Relaxed structures: SiGe5N8

One point defect at a time was put into SiGe5N8: Si-on-Ge antisite (site 2 of 5); Ge vacancy (site 3 of 5); Si-on-Ge antisite (site 5 of 5). The perfect cell has 28 atoms. Its lattice was held, and the atoms relaxed.

A neutral Si-on-Ge antisite (site 2 of 5) in SiGe5N8 (Pm), 28-atom cell, relaxed in r2SCAN (VASP):
28
Lattice="0 6.1043 0 3.9675 0 6.907 7.9802 0 -0.001" pbc="T T T"
N 2.565 1.006 0.2
N 2.565 4.034 0.2
Ge 2.586 2.52 1.225
Ge 2.566 5.572 1.18
Si 5.63 2.52 1.643
Si 5.652 5.572 1.602
N 6.44 0.992 2.069
N 6.44 4.048 2.069
N 9.025 2.52 2.232
N 4.046 5.572 2.261
N 9.049 5.572 2.26
N 4.039 2.52 2.37
Ge 8.172 0.996 2.775
Ge 8.172 4.044 2.775
Si 3.754 2.52 4.091
Ge 3.731 5.572 4.073
N 7.971 1.001 4.605
N 2.91 1.064 4.581
N 2.91 3.976 4.581
N 7.971 4.038 4.605
N 5.34 2.52 4.814
N 5.39 5.572 4.852
Ge 6.271 1.006 5.288
Ge 6.271 4.034 5.288
Ge 9.428 1.009 5.739
Ge 9.428 4.031 5.739
N 9.439 2.52 6.806
N 9.506 5.572 6.761

A neutral Si-on-Ge antisite (site 2 of 5) in SiGe5N8 (Pm), 28-atom cell, relaxed in PBEsol (GPAW):
28
Lattice="0 6.1343 0 3.9906 0 6.9433 8.023 0 0.0011" pbc="T T T"
N 2.605 1.011 0.185
N 2.605 4.053 0.185
Ge 2.615 2.532 1.22
Ge 2.592 5.599 1.174
Si 5.689 5.599 1.627
Si 5.668 2.532 1.669
N 6.48 0.997 2.097
N 6.48 4.068 2.097
N 9.085 2.532 2.232
N 4.07 5.599 2.276
N 9.114 5.599 2.271
N 4.062 2.532 2.386
Ge 8.23 1.001 2.791
Ge 8.23 4.064 2.791
Si 3.756 2.532 4.112
Ge 3.73 5.599 4.093
N 8.014 1.007 4.628
N 2.905 1.07 4.601
N 2.905 3.995 4.601
N 8.014 4.058 4.628
N 5.353 2.532 4.837
N 5.402 5.599 4.876
Ge 6.297 1.011 5.302
Ge 6.297 4.054 5.302
Ge 9.468 1.014 5.783
Ge 9.468 4.051 5.783
N 9.563 5.599 6.812
N 9.492 2.532 6.858

A neutral Si-on-Ge antisite (site 5 of 5) in SiGe5N8 (Pm), 28-atom cell, relaxed in r2SCAN (VASP):
28
Lattice="0 6.1043 0 3.9675 0 6.907 7.9802 0 -0.001" pbc="T T T"
N 2.557 1.063 0.247
N 2.557 3.977 0.247
Si 2.563 2.52 1.205
Ge 2.58 5.572 1.195
Si 5.623 2.52 1.611
Si 5.659 5.572 1.617
N 6.446 1.003 2.066
N 6.446 4.037 2.066
N 3.982 2.52 2.222
N 9.104 2.52 2.213
N 9.036 5.572 2.234
N 4.061 5.572 2.286
Ge 8.188 1.006 2.769
Ge 8.188 4.034 2.769
Ge 3.722 2.52 4.049
Ge 3.748 5.572 4.095
N 2.868 0.993 4.594
N 7.971 1.001 4.604
N 2.868 4.047 4.594
N 7.971 4.039 4.604
N 5.398 2.52 4.802
N 5.4 5.572 4.897
Ge 6.285 1.009 5.32
Ge 6.285 4.031 5.32
Ge 9.411 0.996 5.748
Ge 9.411 4.044 5.748
N 9.481 2.52 6.779
N 9.457 5.572 6.785

A neutral Si-on-Ge antisite (site 5 of 5) in SiGe5N8 (Pm), 28-atom cell, relaxed in PBEsol (GPAW):
28
Lattice="0 6.1343 0 3.9906 0 6.9433 8.023 0 0.0011" pbc="T T T"
N 2.589 1.069 0.236
N 2.589 3.996 0.236
Si 2.589 2.532 1.201
Ge 2.608 5.599 1.189
Si 5.662 2.532 1.639
Si 5.7 5.599 1.643
N 6.489 1.008 2.094
N 6.489 4.057 2.094
N 4.006 2.532 2.234
N 9.165 2.532 2.219
N 9.098 5.599 2.239
N 4.087 5.599 2.3
Ge 8.249 1.011 2.786
Ge 8.249 4.053 2.786
Ge 3.723 2.532 4.068
Ge 3.751 5.599 4.115
N 2.859 0.997 4.609
N 8.014 1.006 4.629
N 2.859 4.067 4.609
N 8.014 4.059 4.629
N 5.416 2.532 4.816
N 5.413 5.599 4.923
Ge 6.312 1.015 5.336
Ge 6.312 4.05 5.336
Ge 9.45 1.001 5.794
Ge 9.45 4.064 5.794
N 9.54 2.532 6.832
N 9.51 5.599 6.836
